Trigonal W3VSi2C6 from first principles

This crystal was built from W3MoSi2C6 (P3m1; itself made from SiC by substitution) by replacing Mo by V.

Structure relaxed by r2SCAN in a DFT program. Relaxed separately: the hybrid HSE06, PBEsol and the machine-learned potential MACE-MPA-0.

Computing times, on virtual CPUs of a shared AMD EPYC server
Method | k-points | One run
r2SCAN | 12×12×2 | 64 s on 1 CPU
PBEsol | 12×12×2 | 45 s on 1 CPU
r2SCAN (second run) | 12×12×2 | 50 s on 1 CPU
HSE06 | 11×11×2 | 72 s on 4 CPUs
MACE-MPA-0 | n/a | under 1 s on 1 CPU
PBEsol+DMFT (w2dynamics) | 14×14×2 | not given
One run is the wall time to compute the 12-atom cell from scratch, at fixed geometry with those k-points, plus any analysis of its bands, orbitals and charges, which differs between methods. DMFT's k-points and times are for primitive cells, which can have fewer atoms, and one run covers its bands and all the iterations of its loop.

The formation energy's elemental references include diamond-cubic C. HSE06 tends to make a metal's bands too wide and its moments too large, so a GGA is often nearer to measurement. The density of states is a broadened average over interpolated bands, and can be 20% or more from the value at the Fermi level itself.

The crystal is trigonal (P3m1). Its primitive cell in POSCAR format:
W3VSi2C6
1.0
3.1125 0 0
-1.5563 2.6955 0
0 0 16.8063
C Si V W
6 2 1 3
Direct
0 0 0.8888
0 0 0.3813
0.3333 0.6667 0.7135
0.6667 0.3333 0.1996
0.6667 0.3333 0.5308
0.3333 0.6667 0.0507
0.3333 0.6667 0.1649
0 0 0.4978
0 0 0.0033
0.3333 0.6667 0.8334
0.6667 0.3333 0.3253
0.6667 0.3333 0.6569

Property | r2SCAN | HSE06 | PBEsol | MACE-MPA-0
Formation energy (eV/atom) | 0.246 | 0.356 | 0.321 | 0.187
Volume per atom (Å³) | 11.75 | 11.61 | 11.61 | 11.71
Density of states within 0.4 eV of E_F (states/eV per atom) | 0.47 | 0.36 | 0.50 | n/a
Highest phonon at Γ (cm⁻¹) | 771 | n/a | 769 | 710

It has no band gap in r2SCAN, and the states at the Fermi level are mainly W d and V d. It has none in HSE06 either. Dynamical mean-field theory (PBEsol+DMFT in w2dynamics; U = 4.9 eV and J = 0.64 eV on V d) describes the paramagnet at 600 K. Such results depend on U and J. The paramagnet is a Fermi liquid. It has a mass enhancement of 1.1 and no large unscreened d moment.

At 0 K, r2SCAN finds no imaginary vibration at the zone centre, though PBEsol finds it unstable against strain. In r2SCAN it is unstable against its elements.